Relaxed structures: TiTa4Mo

A uniaxial stress strained TiTa4Mo along [100]. Positive strain is tensile. Indices refer to the conventional cell of the ordered crystal (C2/m). On the tetragonal axes of the simpler crystal in which Ti and Mo aren't told apart, [100] is of the type <101>. The atoms and the rest of the lattice relaxed, so that the only stress is the imposed one.

TiTa4Mo (C2/m), relaxed in PBEsol:
{"group": "C2/m", "cell": {"a": 10.233, "b": 3.205, "c": 6.544, "beta": 108.16}, "sites": [["Mo", "2c", 0, 0, 0.5], ["Ta", "4i", 0.159, 0.5, 0.3376], ["Ta", "4i", 0.1668, 0.5, 0.8276], ["Ti", "2a", 0, 0, 0]]}

TiTa4Mo (C2/m), relaxed in r2SCAN+D3(BJ)-ATM+SOC:
{"group": "C2/m", "cell": {"a": 10.276, "b": 3.217, "c": 6.595, "beta": 108.27}, "sites": [["Mo", "2c", 0, 0, 0.5], ["Ta", "4i", 0.1577, 0.5, 0.339], ["Ta", "4i", 0.1671, 0.5, 0.8263], ["Ti", "2a", 0, 0, 0]]}

TiTa4Mo (C2/m), relaxed in HSE06:
{"group": "C2/m", "cell": {"a": 10.284, "b": 3.222, "c": 6.668, "beta": 108.51}, "sites": [["Mo", "2c", 0, 0, 0.5], ["Ta", "4i", 0.1545, 0.5, 0.3417], ["Ta", "4i", 0.168, 0.5, 0.8245], ["Ti", "2a", 0, 0, 0]]}

TiTa4Mo (C2/m), -1.5% uniaxial strain along [100], relaxed in r2SCAN:
{"group": "C2/m", "cell": {"a": 10.137, "b": 3.247, "c": 6.647, "beta": 107.99}, "sites": [["Mo", "2c", 0, 0, 0.5], ["Ta", "4i", 0.1572, 0.5, 0.3393], ["Ta", "4i", 0.1686, 0.5, 0.827], ["Ti", "2a", 0, 0, 0]]}

TiTa4Mo (C2/m), -1.5% uniaxial strain along [100], relaxed in PBEsol:
{"group": "C2/m", "cell": {"a": 10.079, "b": 3.225, "c": 6.57, "beta": 107.91}, "sites": [["Mo", "2c", 0, 0, 0.5], ["Ta", "4i", 0.1587, 0.5, 0.3377], ["Ta", "4i", 0.1678, 0.5, 0.8281], ["Ti", "2a", 0, 0, 0]]}

TiTa4Mo (C2/m), -1.5% uniaxial strain along [100], relaxed in r2SCAN+D3(BJ)-ATM+SOC:
{"group": "C2/m", "cell": {"a": 10.122, "b": 3.236, "c": 6.617, "beta": 107.99}, "sites": [["Mo", "2c", 0, 0, 0.5], ["Ta", "4i", 0.1574, 0.5, 0.339], ["Ta", "4i", 0.1681, 0.5, 0.8269], ["Ti", "2a", 0, 0, 0]]}

TiTa4Mo (C2/m), -1.5% uniaxial strain along [100], relaxed in HSE06:
{"group": "C2/m", "cell": {"a": 10.13, "b": 3.238, "c": 6.695, "beta": 108.25}, "sites": [["Mo", "2c", 0, 0, 0.5], ["Ta", "4i", 0.1542, 0.5, 0.3417], ["Ta", "4i", 0.1691, 0.5, 0.8253], ["Ti", "2a", 0, 0, 0]]}

TiTa4Mo (C2/m), -0.75% uniaxial strain along [100], relaxed in r2SCAN:
{"group": "C2/m", "cell": {"a": 10.214, "b": 3.237, "c": 6.637, "beta": 108.14}, "sites": [["Mo", "2c", 0, 0, 0.5], ["Ta", "4i", 0.1573, 0.5, 0.3393], ["Ta", "4i", 0.1681, 0.5, 0.8266], ["Ti", "2a", 0, 0, 0]]}

TiTa4Mo (C2/m), -0.75% uniaxial strain along [100], relaxed in PBEsol:
{"group": "C2/m", "cell": {"a": 10.155, "b": 3.215, "c": 6.556, "beta": 108.02}, "sites": [["Mo", "2c", 0, 0, 0.5], ["Ta", "4i", 0.1589, 0.5, 0.3376], ["Ta", "4i", 0.1673, 0.5, 0.8278], ["Ti", "2a", 0, 0, 0]]}

TiTa4Mo (C2/m), -0.75% uniaxial strain along [100], relaxed in r2SCAN+D3(BJ)-ATM+SOC:
{"group": "C2/m", "cell": {"a": 10.199, "b": 3.227, "c": 6.606, "beta": 108.13}, "sites": [["Mo", "2c", 0, 0, 0.5], ["Ta", "4i", 0.1575, 0.5, 0.339], ["Ta", "4i", 0.1676, 0.5, 0.8266], ["Ti", "2a", 0, 0, 0]]}

TiTa4Mo (C2/m), -0.75% uniaxial strain along [100], relaxed in HSE06:
{"group": "C2/m", "cell": {"a": 10.207, "b": 3.23, "c": 6.681, "beta": 108.39}, "sites": [["Mo", "2c", 0, 0, 0.5], ["Ta", "4i", 0.1544, 0.5, 0.3417], ["Ta", "4i", 0.1686, 0.5, 0.8248], ["Ti", "2a", 0, 0, 0]]}

TiTa4Mo (C2/m), +0.75% uniaxial strain along [100], relaxed in r2SCAN:
{"group": "C2/m", "cell": {"a": 10.368, "b": 3.218, "c": 6.616, "beta": 108.46}, "sites": [["Mo", "2c", 0, 0, 0.5], ["Ta", "4i", 0.1576, 0.5, 0.3393], ["Ta", "4i", 0.167, 0.5, 0.8259], ["Ti", "2a", 0, 0, 0]]}

TiTa4Mo (C2/m), +0.75% uniaxial strain along [100], relaxed in PBEsol:
{"group": "C2/m", "cell": {"a": 10.309, "b": 3.196, "c": 6.532, "beta": 108.31}, "sites": [["Mo", "2c", 0, 0, 0.5], ["Ta", "4i", 0.1591, 0.5, 0.3375], ["Ta", "4i", 0.1664, 0.5, 0.8273], ["Ti", "2a", 0, 0, 0]]}

TiTa4Mo (C2/m), +0.75% uniaxial strain along [100], relaxed in r2SCAN+D3(BJ)-ATM+SOC:
{"group": "C2/m", "cell": {"a": 10.354, "b": 3.208, "c": 6.583, "beta": 108.42}, "sites": [["Mo", "2c", 0, 0, 0.5], ["Ta", "4i", 0.1578, 0.5, 0.3389], ["Ta", "4i", 0.1666, 0.5, 0.826], ["Ti", "2a", 0, 0, 0]]}

TiTa4Mo (C2/m), +0.75% uniaxial strain along [100], relaxed in HSE06:
{"group": "C2/m", "cell": {"a": 10.361, "b": 3.213, "c": 6.657, "beta": 108.61}, "sites": [["Mo", "2c", 0, 0, 0.5], ["Ta", "4i", 0.1547, 0.5, 0.3417], ["Ta", "4i", 0.1675, 0.5, 0.8242], ["Ti", "2a", 0, 0, 0]]}

TiTa4Mo (C2/m), +1.5% uniaxial strain along [100], relaxed in r2SCAN:
{"group": "C2/m", "cell": {"a": 10.446, "b": 3.21, "c": 6.605, "beta": 108.61}, "sites": [["Mo", "2c", 0, 0, 0.5], ["Ta", "4i", 0.1578, 0.5, 0.3393], ["Ta", "4i", 0.1666, 0.5, 0.8257], ["Ti", "2a", 0, 0, 0]]}

TiTa4Mo (C2/m), +1.5% uniaxial strain along [100], relaxed in PBEsol:
{"group": "C2/m", "cell": {"a": 10.386, "b": 3.187, "c": 6.52, "beta": 108.47}, "sites": [["Mo", "2c", 0, 0, 0.5], ["Ta", "4i", 0.1593, 0.5, 0.3375], ["Ta", "4i", 0.166, 0.5, 0.827], ["Ti", "2a", 0, 0, 0]]}

TiTa4Mo (C2/m), +1.5% uniaxial strain along [100], relaxed in r2SCAN+D3(BJ)-ATM+SOC:
{"group": "C2/m", "cell": {"a": 10.431, "b": 3.2, "c": 6.57, "beta": 108.56}, "sites": [["Mo", "2c", 0, 0, 0.5], ["Ta", "4i", 0.158, 0.5, 0.3389], ["Ta", "4i", 0.1662, 0.5, 0.8258], ["Ti", "2a", 0, 0, 0]]}

TiTa4Mo (C2/m), +1.5% uniaxial strain along [100], relaxed in HSE06:
{"group": "C2/m", "cell": {"a": 10.439, "b": 3.204, "c": 6.645, "beta": 108.72}, "sites": [["Mo", "2c", 0, 0, 0.5], ["Ta", "4i", 0.1548, 0.5, 0.3416], ["Ta", "4i", 0.167, 0.5, 0.824], ["Ti", "2a", 0, 0, 0]]}

TiTa4Mo (C2/m), +1.5% uniaxial strain along [100], other dimensions held, relaxed in r2SCAN:
{"group": "C2/m", "cell": {"a": 10.446, "b": 3.227, "c": 6.636, "beta": 108.55}, "sites": [["Mo", "2c", 0, 0, 0.5], ["Ta", "4i", 0.1575, 0.5, 0.3397], ["Ta", "4i", 0.1669, 0.5, 0.8255], ["Ti", "2a", 0, 0, 0]]}

TiTa4Mo (C2/m), +1.5% uniaxial strain along [100], other dimensions held, relaxed in PBEsol:
{"group": "C2/m", "cell": {"a": 10.386, "b": 3.205, "c": 6.553, "beta": 108.41}, "sites": [["Mo", "2c", 0, 0, 0.5], ["Ta", "4i", 0.1591, 0.5, 0.3379], ["Ta", "4i", 0.1662, 0.5, 0.8268], ["Ti", "2a", 0, 0, 0]]}

TiTa4Mo (C2/m), +1.5% uniaxial strain along [100], other dimensions held, relaxed in r2SCAN+D3(BJ)-ATM+SOC:
{"group": "C2/m", "cell": {"a": 10.431, "b": 3.217, "c": 6.604, "beta": 108.52}, "sites": [["Mo", "2c", 0, 0, 0.5], ["Ta", "4i", 0.1577, 0.5, 0.3394], ["Ta", "4i", 0.1665, 0.5, 0.8255], ["Ti", "2a", 0, 0, 0]]}

TiTa4Mo (C2/m), +1.5% uniaxial strain along [100], other dimensions held, relaxed in HSE06:
{"group": "C2/m", "cell": {"a": 10.439, "b": 3.221, "c": 6.679, "beta": 108.73}, "sites": [["Mo", "2c", 0, 0, 0.5], ["Ta", "4i", 0.1545, 0.5, 0.3422], ["Ta", "4i", 0.1673, 0.5, 0.8238], ["Ti", "2a", 0, 0, 0]]}
